MoCo2Ga (I4/mmm)

This crystal was built from VRh2Ga (I4/mmm) by replacing V by Mo, then replacing Rh by Co.

Method
We optimised the atoms and lattice with plane-wave PBEsol in VASP, keeping the symmetry. We then ran r2SCAN (VASP) on the result. For comparison we relaxed it with the machine-learned potential PET-OMat-S.

Computing times, on virtual CPUs of a shared Intel Xeon server
Method | k-points | One run
PBEsol (VASP) | 14×14×14 | not given
r2SCAN (VASP) | 14×14×14 | not given
RPA@r2SCAN (VASP) | n/a | not given
PET-OMat-S | n/a | under 1 s on 1 CPU
PBEsol+DMFT (w2dynamics) | 10×10×10 | 13 min on 8 CPUs
One run is the wall time to compute the 4-atom cell from scratch, at fixed geometry with those k-points, plus any analysis of its bands, orbitals and charges, which differs between methods. The RPA's time for a cell covers about twenty starts of its program, on the primitive cell and several k-meshes, which count as one run. DMFT's k-points and times are for primitive cells, which can have fewer atoms, and one run covers its bands and all the iterations of its loop.

The density of states is a broadened average over interpolated bands, and can be 20% or more from the value at the Fermi level itself. The spins were started parallel, and another order may lie lower.

Structure
{"space_group": "I4/mmm (No. 139)", "abc_angstrom": [3.732, 3.732, 6.935], "angles": [90, 90, 90], "sites": [["Mo", "2a", 0, 0, 0], ["Ga", "2b", 0, 0, 0.5], ["Co", "4d", 0, 0.5, 0.25]]}

Properties
Property | Method and value
Formation energy (eV/atom) | PBEsol gives −0.124, PET-OMat-S gives −0.088
Spin moment per atom (μB) | PBEsol gives 0.11, r2SCAN gives 0.27
Volume per atom (Å³) | PBEsol gives 12.07, PET-OMat-S gives 12.53
Bulk modulus (GPa) | PET-OMat-S gives 206
Density of states within 0.4 eV of E_F (states/eV per atom) | PBEsol gives 0.97, r2SCAN gives 0.67

It has no band gap in PBEsol, and the states at the Fermi level are mainly Co d and Mo d. Dynamical mean-field theory (PBEsol+DMFT in w2dynamics; U = 7.3 eV and J = 0.88 eV on Co d; U = 3.2 eV and J = 0.53 eV on Mo d) describes the paramagnet at 600 K. Such results depend on U and J. The paramagnet is a Fermi liquid. It has a mass enhancement of 1.5 and no large unscreened d moment.

Stability
At 0 K, PET-OMat-S finds no imaginary vibration in a supercell of 32 atoms. The RPA's numerical error is about 5 meV per atom in a crystal with a clear gap and 15 in one without, or at times three times that, so it doesn't resolve smaller differences. Its formation energies count from magnetic elements whose own energies can be 0.1 to 0.2 eV per atom off. In RPA@r2SCAN (VASP), at the PBEsol geometry and so with some strain energy, this crystal's formation energy from the elements is −0.030 eV/atom.